Ba5TaSb3O15 (P3m1)

This crystal was derived from Sr5Ta4O15 (P-3m1) by replacing 75% of the Ta by Sb in an ordered pattern, then replacing Sr by Ba.

We optimised the atoms and lattice with plane-wave r2SCAN in VASP, keeping the symmetry. We then ran the hybrid HSE06 (VASP) on the result. For comparison we relaxed it with PBEsol (VASP).

Computing times, on virtual CPUs of a shared Intel Xeon server
Method | k-points | One run
r2SCAN (VASP) | 5×5×2 | 4 min on 4 CPUs
PBEsol (VASP) | 5×5×2 | 4.1 min on 2 CPUs
mBJ (VASP) | 5×5×2 | 9.2 min on 2 CPUs
TASK (VASP) | 5×5×2 | 6.4 min on 2 CPUs
TPSSh (VASP) | 3×3×1 | 5.1 min on 16 CPUs
HSE06 (VASP) | 3×3×1 | 5.4 min on 16 CPUs
One run is the wall time to compute the 24-atom cell from scratch, at fixed geometry with those k-points, plus any analysis of its bands, orbitals and charges, which differs between methods.

Spin-orbit coupling is left out of the properties listed below, though the crystal holds Sb.

Property | Method and value
Band gap (eV) | r2SCAN gives 1.61, HSE06 gives 2.55, PBEsol gives 1.07
Formation energy (eV/atom) | r2SCAN gives −2.592, PBEsol gives −2.437
Volume per atom (Å³) | r2SCAN gives 14.39, PBEsol gives 14.20
Harmonic-mean electron mass (m_e) | r2SCAN gives 0.439, PBEsol gives 0.405
Harmonic-mean hole mass (m_e) | r2SCAN gives 1.55, PBEsol gives 1.45

In r2SCAN the gap is nearly direct; the valence edge is mainly O p; the conduction edge is mainly Sb s and O p.

At 0 K, the machine-learned potential MACE-MPA-0 finds no imaginary vibration at the zone centre.

The crystal is trigonal, P3m1 (No. 156), with a = 5.799 Å, c = 11.856 Å. Its sites are O 3d (0.5010, 0.0020, 0.0002), 3d (0.1678, 0.3355, 0.8108), 3d (0.3322, 0.1661, 0.1900), 3d (0.1674, 0.3348, 0.3840), 3d (0.3365, 0.1683, 0.6175); Ba 1a (0, 0, 0.0027), 1b (1/3, 2/3, 0.2145), 1c (2/3, 1/3, 0.7851), 1b (1/3, 2/3, 0.5621), 1c (2/3, 1/3, 0.4324); Sb 1a (0, 0, 0.3101), 1a (0, 0, 0.6892), 1c (2/3, 1/3, 0.1002); Ta 1b (1/3, 2/3, 0.8960).